Relaxed structures: Sn2SSe3

The S and Se atoms of Sn2SSe3 were arranged in different patterns on the sites that they share. All patterns used one cell of 12 atoms with 8 of these sites, and the atoms and the lattice relaxed.

Sn2SSe3 (P3m1), relaxed in PBE+D3(BJ) (Quantum ESPRESSO):
{"group": "P3m1", "cell": {"a": 3.801, "c": 11.835}, "sites": [["S", "1a", 0, 0, 0.3703], ["Se", "1a", 0, 0, 0.8672], ["Se", "1c", "2/3", "1/3", 0.1388], ["Se", "1c", "2/3", "1/3", 0.6278], ["Sn", "1b", "1/3", "2/3", 0.0033], ["Sn", "1b", "1/3", "2/3", 0.4927]]}

Sn2SSe3 (P-3m1), P-3m1 order with 25% unlike pairs, relaxed in PBE+D3(BJ) (Quantum ESPRESSO):
{"group": "P-3m1", "cell": {"a": 3.801, "c": 23.683}, "sites": [["S", "2d", "1/3", "2/3", 0.6836], ["Se", "2d", "1/3", "2/3", 0.1878], ["Se", "2d", "1/3", "2/3", 0.4322], ["Se", "2d", "1/3", "2/3", 0.9321], ["Sn", "1a", 0, 0, 0], ["Sn", "1b", 0, 0, 0.5], ["Sn", "2c", 0, 0, 0.2554]]}

Sn2SSe3 (P-3m1), P-3m1 order with 12% unlike pairs, relaxed in PBE+D3(BJ) (Quantum ESPRESSO):
{"group": "P-3m1", "cell": {"a": 3.8, "c": 23.679}, "sites": [["S", "2d", "1/3", "2/3", 0.0559], ["Se", "2d", "1/3", "2/3", 0.3044], ["Se", "2d", "1/3", "2/3", 0.5597], ["Se", "2d", "1/3", "2/3", 0.8155], ["Sn", "2c", 0, 0, 0.1168], ["Sn", "2c", 0, 0, 0.3723]]}
